Relaxed structures: Cu2Cr3TaS8

In Cu2Cr3TaS8, one Cr atom in 6 (site 2 of 2) was replaced by Al or Ti. All runs used one cell of 28 atoms, in which the atoms and the lattice relaxed.

Cu2Cr3TaS8 (P2/m), spin-polarized, not the ground state, relaxed in PBEsol:
{"group": "P2/m", "cell": {"a": 5.698, "b": 6.772, "c": 5.839, "beta": 90.84}, "sites": [["Cr", "1g", 0.5, 0, 0.5], ["Cr", "2j", 0.5, 0.2546, 0], ["Cu", "2i", 0, 0.2316, 0], ["S", "2m", 0.2701, 0, 0.8304], ["S", "2n", 0.247, 0.5, 0.8348], ["S", "4o", 0.255, 0.2433, 0.3281], ["Ta", "1h", 0.5, 0.5, 0.5]]}

Al substituting for Cr (site 2 of 2) in Cu2Cr3TaS8 (P2/m), 1 in 6, spin-polarized, not the ground state, relaxed in PBEsol:
28
Lattice="-5.5941 0 -5.8942 5.8699 0 -5.8101 5.732 -6.7718 0.042" pbc="T T T"
S 1.659 -1.622 -9.799
Ta 3.09 -3.303 -8.903
Cr 3.085 -0.026 -8.759
S 4.389 -5.101 -7.753
S -1.246 -1.622 -7.757
S 4.446 -1.661 -7.742
S 1.618 -3.386 -6.85
S -4.051 -0.03 -6.88
S 7.458 -6.769 -6.801
S 7.271 -3.383 -6.734
Cr -2.728 -1.724 -5.873
Cu 0.177 -1.587 -5.854
Cu 0.098 -5.235 -5.82
Cu 5.91 -5.235 -5.843
Al 3.004 -5.068 -5.831
Cr 8.736 -5.05 -5.789
Cr 3.004 -1.731 -5.831
Cu 5.831 -1.587 -5.808
S -1.263 -3.383 -4.928
S -1.405 -0.03 -4.867
S 10.014 -6.769 -4.777
S 4.39 -3.386 -4.812
S 1.618 -5.101 -3.91
S 7.307 -5.128 -3.887
S 1.562 -1.661 -3.921
Cr 2.923 -0.026 -2.903
Ta 2.918 -3.303 -2.76
S 4.294 -5.128 -1.881

Ti substituting for Cr (site 2 of 2) in Cu2Cr3TaS8 (P2/m), 1 in 6, spin-polarized, not the ground state, relaxed in PBEsol:
28
Lattice="-5.6086 0 -5.8546 5.8756 0 -5.7619 5.7421 -6.7343 0.0464" pbc="T T T"
S 1.717 -1.602 -9.7
Ta 3.083 -3.411 -8.759
Cr 3.08 -6.645 -8.645
S 4.526 -5.055 -7.714
S -1.316 -1.602 -7.725
S 4.39 -1.618 -7.702
S 1.561 -3.368 -6.798
S -4.101 -0.039 -6.842
S 1.737 -0.002 -6.792
S 7.302 -3.362 -6.677
Cu 0.132 -5.223 -5.777
Cu 5.877 -5.223 -5.793
Ti 3.005 -5.047 -5.785
Cr 3.005 -1.759 -5.785
Cr -2.738 -1.707 -5.831
Cu 0.176 -1.591 -5.826
Cr 8.747 -5.014 -5.739
Cu 5.833 -1.591 -5.745
S -1.292 -3.362 -4.893
S 4.448 -3.368 -4.772
S -1.374 -0.039 -4.821
S 4.272 -0.002 -4.778
S 1.483 -5.055 -3.856
S 7.262 -5.093 -3.858
S 1.619 -1.618 -3.868
Cr 2.929 -6.645 -2.925
Ta 2.926 -3.411 -2.811
S 4.355 -5.093 -1.857
